Relaxed structures: MnP

The outermost plane of P on both faces of a (001) film of MnP was replaced by B or As. The film has 12 atoms in its cell. They relaxed, at the in-plane lattice that an earlier step gave it.

A (001) film of MnP, about 9 Å thick, relaxed in PBEsol (VASP) (doubtful):
12
Lattice="5.2481 0 0 0 2.8999 0 0 0 21.0242" pbc="T T F"
P 4.174 2.175 6.551
Mn 2.68 0.725 7.398
Mn 0.063 0.725 7.915
P 1.637 2.175 8.717
P 3.633 0.725 9.408
Mn 5.216 2.175 10.176
Mn 2.592 2.175 10.848
P 1.009 0.725 11.616
P 4.261 2.175 12.307
Mn 2.687 0.725 13.109
Mn 0.056 0.725 13.626
P 1.55 2.175 14.473

A (001) film of MnP, about 9 Å thick, relaxed in PBE (CP2K) (doubtful):
12
Lattice="5.2481 0 0 0 2.8999 0 0 0 21.0242" pbc="T T F"
P 4.185 2.175 6.404
Mn 2.683 0.725 7.331
Mn 0.048 0.725 7.854
P 1.624 2.175 8.672
P 3.638 0.725 9.38
Mn 5.225 2.175 10.181
Mn 2.601 2.175 10.843
P 1.014 0.725 11.644
P 4.248 2.175 12.352
Mn 2.672 0.725 13.17
Mn 0.059 0.725 13.693
P 1.561 2.175 14.62

A (001) film of MnP, about 9 Å thick, with B for the outermost P, spin-polarized, relaxed in PBEsol (VASP):
12
Lattice="5.2481 0 0 0 2.8999 0 0 0 20.9236" pbc="T T F"
B 4.095 2.175 7.066
Mn 2.746 0.725 7.338
Mn 0.041 0.725 7.774
P 1.635 2.175 8.643
P 3.652 0.725 9.391
Mn 5.234 2.175 10.135
Mn 2.609 2.175 10.788
P 1.028 0.725 11.532
P 4.259 2.175 12.28
Mn 2.665 0.725 13.149
Mn 0.122 0.725 13.586
B 1.471 2.175 13.857

A (001) film of MnP, about 9 Å thick, with As for the outermost P, spin-polarized, relaxed in PBEsol (VASP):
12
Lattice="5.2481 0 0 0 2.8999 0 0 0 20.9236" pbc="T T F"
As 4.196 2.175 6.132
Mn 2.682 0.725 7.34
Mn 0.046 0.725 7.775
P 1.631 2.175 8.654
P 3.631 0.725 9.374
Mn 5.216 2.175 10.118
Mn 2.592 2.175 10.805
P 1.007 0.725 11.549
P 4.255 2.175 12.269
Mn 2.67 0.725 13.149
Mn 0.058 0.725 13.584
As 1.572 2.175 14.792
